Ti6Ga2N (I4/mmm)

The starting structure is a calculated one from the Alexandria database (agm005776405).

PBEsol: plane-wave DFT (our DFT code), gave the structure
HSE06: hybrid DFT (our DFT code), relaxed for itself
r2SCAN: meta-GGA DFT (VASP), relaxed for itself

Computing times, on virtual CPUs of a shared AMD EPYC server
Method | k-points | One run
PBEsol (our DFT code) | 8×8×8 | 38 s on 1 CPU
HLE17 (VASP) | 8×8×8 | not given
r2SCAN (VASP) | 8×8×8 | not given
HSE06 (our DFT code) | 8×8×8 | 46 s on 8 CPUs
PBEsol+DMFT (w2dynamics) | 8×8×8 | not given
One run is the wall time to compute the 9-atom cell from scratch, at fixed geometry with those k-points, plus any analysis of its bands, orbitals and charges, which differs between methods. DMFT's k-points and times are for primitive cells, which can have fewer atoms, and one run covers its bands and all the iterations of its loop.

HSE06 tends to make a metal's bands too wide and its moments too large, so a GGA is often nearer to measurement. The density of states is a broadened average over interpolated bands, and can be 20% or more from the value at the Fermi level itself.

Property | Method and value
Formation energy (eV/atom) | PBEsol gives −0.752, HSE06 gives −0.724, r2SCAN gives −0.756
Volume per atom (Å³) | PBEsol gives 14.46, HSE06 gives 14.67, r2SCAN gives 14.84
Bulk modulus (GPa) | PBEsol gives 149
Density of states at E_F (states/eV per atom) | PBEsol gives 1.26, HSE06 gives 0.62, r2SCAN gives 1.03
Shear modulus (GPa) | PBEsol gives 47
Debye temperature from elasticity (K) | PBEsol gives 399
Highest phonon at Γ (cm⁻¹) | PBEsol gives 595

It has no band gap in PBEsol, and the states at the Fermi level are mainly Ti d. It has none in HSE06 either. Dynamical mean-field theory (PBEsol+DMFT in w2dynamics; U = 4.6 eV and J = 0.57 eV on Ti d; a static U of 6 eV on N p) describes the paramagnet at 600 K. Such results depend on U and J, and some true Mott insulators stay metals. The paramagnet is a Fermi liquid. It has a mass enhancement of 1.3 and no large unscreened d moment.

At 0 K, PBEsol finds no imaginary vibration at the zone centre. The machine-learned potential MACE-MPA-0 relaxes the crystal into a higher symmetry, or very nearly so.

The crystal is tetragonal, I4/mmm (No. 139), with a = 5.751 Å, c = 7.869 Å. Its sites are N 2a (0, 0, 0); Ti 4e (0, 0, 0.262), 8h (0.252, 0.252, 0); Ga 4d (0, 1/2, 1/4).